Relaxed structures: Ga3AlP2As2

In Ga3AlP2As2, every P atom was replaced by N or Sb. Each began in the structure of Ga3AlP2As2, and the atoms and the lattice relaxed within its symmetry.

Ga3AlP2As2 (P-4m2), relaxed in PBEsol (VASP):
{"group": "P-4m2", "cell": {"a": 3.934, "c": 11.092}, "sites": [["Al", "1b", 0.5, 0.5, 0], ["As", "2g", 0, 0.5, 0.6293], ["Ga", "1c", 0.5, 0.5, 0.5], ["Ga", "2e", 0, 0, 0.2411], ["P", "2g", 0, 0.5, 0.1206]]}

Ga3AlN2As2 (P-4m2), relaxed in PBEsol (VASP):
{"group": "P-4m2", "cell": {"a": 3.623, "c": 9.681}, "sites": [["Al", "1b", 0.5, 0.5, 0], ["As", "2g", 0, 0.5, 0.6571], ["Ga", "1c", 0.5, 0.5, 0.5], ["Ga", "2e", 0, 0, 0.1834], ["N", "2g", 0, 0.5, 0.0803]]}
